Relaxed structures: Tl2Ga2S3Se

In Tl2Ga2S3Se, every Tl atom was replaced by Na, K or Hg. Each began in the structure of Tl2Ga2S3Se, and the atoms and the lattice relaxed within its symmetry.

Na2Ga2S3Se (R3m), unstable to distortion according to a learned potential, relaxed in r2SCAN+D3(BJ) (VASP):
{"group": "R3m", "cell": {"a": 3.791, "c": 48.445}, "sites": [["Ga", "3a", 0, 0, 0.4731], ["Ga", "3a", 0, 0, 0.5236], ["Na", "3a", 0, 0, 0.0366], ["Na", "3a", 0, 0, 0.9647], ["S", "3a", 0, 0, 0.1211], ["S", "3a", 0, 0, 0.3973], ["S", "3a", 0, 0, 0.6039], ["Se", "3a", 0, 0, 0.8796]]}

Na2Ga2S3Se (R3m), unstable to distortion according to a learned potential, relaxed in rev-vdW-DF2 (VASP):
{"group": "R3m", "cell": {"a": 3.815, "c": 49.099}, "sites": [["Ga", "3a", 0, 0, 0.4736], ["Ga", "3a", 0, 0, 0.5239], ["Na", "3a", 0, 0, 0.0377], ["Na", "3a", 0, 0, 0.9629], ["S", "3a", 0, 0, 0.1211], ["S", "3a", 0, 0, 0.3987], ["S", "3a", 0, 0, 0.6018], ["Se", "3a", 0, 0, 0.8803]]}

K2Ga2S3Se (R3m), relaxed in rev-vdW-DF2 (VASP):
{"group": "R3m", "cell": {"a": 3.937, "c": 53.482}, "sites": [["Ga", "3a", 0, 0, 0.453], ["Ga", "3a", 0, 0, 0.5463], ["K", "3a", 0, 0, 0.046], ["K", "3a", 0, 0, 0.9532], ["S", "3a", 0, 0, 0.412], ["S", "3a", 0, 0, 0.5872], ["S", "3a", 0, 0, 0.8622], ["Se", "3a", 0, 0, 0.1401]]}

Hg2Ga2S3Se (R3m), unstable to distortion according to a learned potential, relaxed in rev-vdW-DF2 (VASP):
{"group": "R3m", "cell": {"a": 4.089, "c": 43.344}, "sites": [["Ga", "3a", 0, 0, 0.4743], ["Ga", "3a", 0, 0, 0.531], ["Hg", "3a", 0, 0, 0.0336], ["Hg", "3a", 0, 0, 0.9633], ["S", "3a", 0, 0, 0.3806], ["S", "3a", 0, 0, 0.617], ["S", "3a", 0, 0, 0.8827], ["Se", "3a", 0, 0, 0.1175]]}

K2Ga2S3Se (R3m), held on the lattice of Tl2Ga2S3Se, relaxed in r2SCAN+D3(BJ) (VASP):
{"group": "R3m", "cell": {"a": 3.817, "c": 48.081}, "sites": [["Ga", "3a", 0, 0, 0.4726], ["Ga", "3a", 0, 0, 0.5233], ["K", "3a", 0, 0, 0.0341], ["K", "3a", 0, 0, 0.9676], ["S", "3a", 0, 0, 0.1222], ["S", "3a", 0, 0, 0.4044], ["S", "3a", 0, 0, 0.5973], ["Se", "3a", 0, 0, 0.8785]]}

K2Ga2S3Se (R3m), held on the lattice of Tl2Ga2S3Se, relaxed in rev-vdW-DF2 (VASP):
{"group": "R3m", "cell": {"a": 3.854, "c": 47.976}, "sites": [["Ga", "3a", 0, 0, 0.4767], ["Ga", "3a", 0, 0, 0.528], ["K", "3a", 0, 0, 0.0337], ["K", "3a", 0, 0, 0.9643], ["S", "3a", 0, 0, 0.4043], ["S", "3a", 0, 0, 0.5938], ["S", "3a", 0, 0, 0.8785], ["Se", "3a", 0, 0, 0.1206]]}
